Relaxed structures: InSe

In InSe, a fraction x of the In atoms was replaced by Ga. Every composition used one cell of 8 atoms with 4 of these sites, and the atoms and the lattice relaxed.

InSe (P-1), relaxed in PBE+D3(BJ) (GPAW):
{"group": "P-1", "cell": {"a": 4.127, "b": 4.502, "c": 6.27, "alpha": 70.39, "beta": 70.82, "gamma": 89.96}, "sites": [["In", "2i", 0.1146, 0.9779, 0.7706], ["Se", "2i", 0.3464, 0.3664, 0.3067]]}

InGaSe2 (P1), relaxed in PBE+D3(BJ) (GPAW):
8
Lattice="-1.6266 3.959 4.3266 -1.6268 -3.9603 4.3273 5.6186 -1.9796 0.0405" pbc="T T T"
Se 0.803 -1.98 2.804
In -0.401 -3.961 4.18
In -0.401 -0.001 4.18
Ga 2.593 -1.98 4.546
Ga 2.593 1.98 4.546
Se 1.736 -3.96 5.86
Se 1.736 0 5.859
Se -0.824 -1.981 7.131

GaSe (P-1), relaxed in PBE+D3(BJ) (GPAW):
{"group": "P-1", "cell": {"a": 3.821, "b": 5.055, "c": 5.524, "alpha": 106.22, "beta": 110.22, "gamma": 90.01}, "sites": [["Ga", "2i", 0.1098, 0.9504, 0.2198], ["Se", "2i", 0.3362, 0.3182, 0.672]]}
